Relaxed structures: CaAgTeI

In CaAgTeI, every Te atom was replaced by S or Se. Each began in the structure of CaAgTeI, and the atoms and the lattice relaxed within its symmetry.

CaAgTeI (R-3m), relaxed in rVV10 (our DFT code):
{"group": "R-3m", "cell": {"a": 4.583, "c": 43.416}, "sites": [["Ag", "6c", 0, 0, 0.1855], ["Ca", "6c", 0, 0, 0.4114], ["I", "6c", 0, 0, 0.2953], ["Te", "6c", 0, 0, 0.1188]]}

CaAgTeI (R-3m), relaxed in vdW-DF3-opt1 (Quantum ESPRESSO):
{"group": "R-3m", "cell": {"a": 4.51, "c": 43.008}, "sites": [["Ag", "6c", 0, 0, 0.1856], ["Ca", "6c", 0, 0, 0.4124], ["I", "6c", 0, 0, 0.2943], ["Te", "6c", 0, 0, 0.1197]]}

CaAgTeI (R-3m), relaxed in LDA (CP2K):
{"group": "R-3m", "cell": {"a": 4.452, "c": 42.5}, "sites": [["Ag", "6c", 0, 0, 0.1856], ["Ca", "6c", 0, 0, 0.4123], ["I", "6c", 0, 0, 0.2948], ["Te", "6c", 0, 0, 0.1197]]}

CaAgSI (R-3m), relaxed in rVV10 (our DFT code):
{"group": "R-3m", "cell": {"a": 4.293, "c": 41.79}, "sites": [["Ag", "6c", 0, 0, 0.1864], ["Ca", "6c", 0, 0, 0.4192], ["I", "6c", 0, 0, 0.2927], ["S", "6c", 0, 0, 0.1211]]}

CaAgSI (R-3m), relaxed in r2SCAN+D3(BJ) (our DFT code):
{"group": "R-3m", "cell": {"a": 4.239, "c": 41.77}, "sites": [["Ag", "6c", 0, 0, 0.1862], ["Ca", "6c", 0, 0, 0.4203], ["I", "6c", 0, 0, 0.2913], ["S", "6c", 0, 0, 0.1225]]}

CaAgSI (R-3m), relaxed in vdW-DF3-opt1 (Quantum ESPRESSO):
{"group": "R-3m", "cell": {"a": 4.221, "c": 41.29}, "sites": [["Ag", "6c", 0, 0, 0.1867], ["Ca", "6c", 0, 0, 0.4202], ["I", "6c", 0, 0, 0.2919], ["S", "6c", 0, 0, 0.1223]]}

CaAgSI (R-3m), relaxed in LDA (CP2K):
{"group": "R-3m", "cell": {"a": 4.171, "c": 40.792}, "sites": [["Ag", "6c", 0, 0, 0.187], ["Ca", "6c", 0, 0, 0.4202], ["I", "6c", 0, 0, 0.292], ["S", "6c", 0, 0, 0.1228]]}

CaAgSeI (R-3m), relaxed in rVV10 (our DFT code):
{"group": "R-3m", "cell": {"a": 4.41, "c": 42.381}, "sites": [["Ag", "6c", 0, 0, 0.1858], ["Ca", "6c", 0, 0, 0.4163], ["I", "6c", 0, 0, 0.2937], ["Se", "6c", 0, 0, 0.1199]]}

CaAgSeI (R-3m), relaxed in r2SCAN+D3(BJ) (our DFT code):
{"group": "R-3m", "cell": {"a": 4.349, "c": 42.406}, "sites": [["Ag", "6c", 0, 0, 0.1855], ["Ca", "6c", 0, 0, 0.4176], ["I", "6c", 0, 0, 0.2922], ["Se", "6c", 0, 0, 0.1212]]}

CaAgSeI (R-3m), relaxed in vdW-DF3-opt1 (Quantum ESPRESSO):
{"group": "R-3m", "cell": {"a": 4.335, "c": 41.879}, "sites": [["Ag", "6c", 0, 0, 0.1861], ["Ca", "6c", 0, 0, 0.4174], ["I", "6c", 0, 0, 0.2927], ["Se", "6c", 0, 0, 0.1209]]}

CaAgSeI (R-3m), relaxed in LDA (CP2K):
{"group": "R-3m", "cell": {"a": 4.282, "c": 41.354}, "sites": [["Ag", "6c", 0, 0, 0.1862], ["Ca", "6c", 0, 0, 0.4174], ["I", "6c", 0, 0, 0.293], ["Se", "6c", 0, 0, 0.1212]]}

CaAgSeI (R-3m), held on the lattice of CaAgTeI, relaxed in HSE06+D3 (VASP):
{"group": "R-3m", "cell": {"a": 4.556, "c": 43.887}, "sites": [["Ag", "6c", 0, 0, 0.1856], ["Ca", "6c", 0, 0, 0.4224], ["I", "6c", 0, 0, 0.2841], ["Se", "6c", 0, 0, 0.124]]}

CaAgSeI (R-3m), held on the lattice of CaAgTeI, relaxed in rVV10 (our DFT code):
{"group": "R-3m", "cell": {"a": 4.583, "c": 43.416}, "sites": [["Ag", "6c", 0, 0, 0.1855], ["Ca", "6c", 0, 0, 0.4198], ["I", "6c", 0, 0, 0.288], ["Se", "6c", 0, 0, 0.1218]]}

CaAgSeI (R-3m), held on the lattice of CaAgTeI, relaxed in r2SCAN+D3(BJ) (our DFT code):
{"group": "R-3m", "cell": {"a": 4.525, "c": 43.517}, "sites": [["Ag", "6c", 0, 0, 0.1854], ["Ca", "6c", 0, 0, 0.4216], ["I", "6c", 0, 0, 0.2857], ["Se", "6c", 0, 0, 0.1233]]}

CaAgSeI (R-3m), held on the lattice of CaAgTeI, relaxed in vdW-DF3-opt1 (Quantum ESPRESSO):
{"group": "R-3m", "cell": {"a": 4.51, "c": 43.018}, "sites": [["Ag", "6c", 0, 0, 0.186], ["Ca", "6c", 0, 0, 0.4216], ["I", "6c", 0, 0, 0.286], ["Se", "6c", 0, 0, 0.1232]]}

CaAgSeI (R-3m), held on the lattice of CaAgTeI, relaxed in LDA (CP2K):
{"group": "R-3m", "cell": {"a": 4.453, "c": 42.502}, "sites": [["Ag", "6c", 0, 0, 0.1861], ["Ca", "6c", 0, 0, 0.4218], ["I", "6c", 0, 0, 0.286], ["Se", "6c", 0, 0, 0.1235]]}
